Monoclinic La8Se3S9 from first principles

This crystal was modelled from La2S3 (Pnma) by replacing 25% of the S by Se in an ordered pattern.

How was it computed?
Our DFT code relaxed the cell in HSE06, with our DFT code's soft PAW datasets, plane waves to 420 eV, Gaussian smearing of 0.02 eV, and energies, forces and stresses corrected to twice the k-points along each axis by r2SCAN's change. A copy was also relaxed with r2SCAN (our DFT code).

Computing times, on virtual CPUs of a shared AMD EPYC server
Method | k-points | One run
HSE06 (our DFT code) | 2×4×1 | 2.1 min on 2 CPUs
r2SCAN (our DFT code) | 3×5×2 | 1.8 min on 2 CPUs
One run is the wall time to compute the 20-atom cell from scratch, at fixed geometry with those k-points, plus any analysis of its bands, orbitals and charges, which differs between methods. Semilocal runs correct the energies, forces and stresses of HSE06 (our DFT code) for a coarse k-mesh, and a single run's time leaves them out.

The formation energy's elemental references include the S8 molecule. The HSE06 k-mesh is coarse, which can put its gap about 0.05 eV off.

What does the calculation predict?
Property | Method and value
Band gap (eV) | HSE06 gives 1.55, r2SCAN gives 1.22
Formation energy (eV/atom) | HSE06 gives −2.404, r2SCAN gives −2.492
Volume per atom (Å³) | HSE06 gives 25.75, r2SCAN gives 26.03

In HSE06 the gap is direct. PBEsol in our DFT code disagrees on the band gap, giving 0.69 eV. LDA in the program VASP disagrees on the band gap, giving 0.75 eV.

What is known of its stability?
At 0 K, HSE06 finds no imaginary vibration at the zone centre. Its HSE06 energy of mixing from La2S3 and La2Se3 in the Pnma structure is +4 meV/atom.

Where are the atoms?
The crystal is monoclinic (Pm). Its primitive cell in extended XYZ format, in Å:
20
Lattice="7.6953 0 0.0032 0 4.1652 0 0.0067 0 16.0653" pbc="T T T"
Se 3.922 1.041 14.296
Se 0.072 1.041 9.812
Se 4.925 1.041 4.48
S 3.755 3.124 1.73
S 7.61 3.124 6.283
S 2.716 3.124 11.539
S 6.564 3.124 12.571
S 1.105 1.041 3.519
S 6.739 1.041 1.088
S 0.991 3.124 14.994
S 4.841 3.124 9.118
S 2.875 1.041 6.954
La 4.953 1.041 11.332
La 2.648 3.124 4.762
La 6.606 3.124 3.247
La 1.106 1.041 12.787
La 5.893 1.041 7.341
La 1.906 3.124 8.718
La 5.749 3.124 15.388
La 2.044 1.041 0.725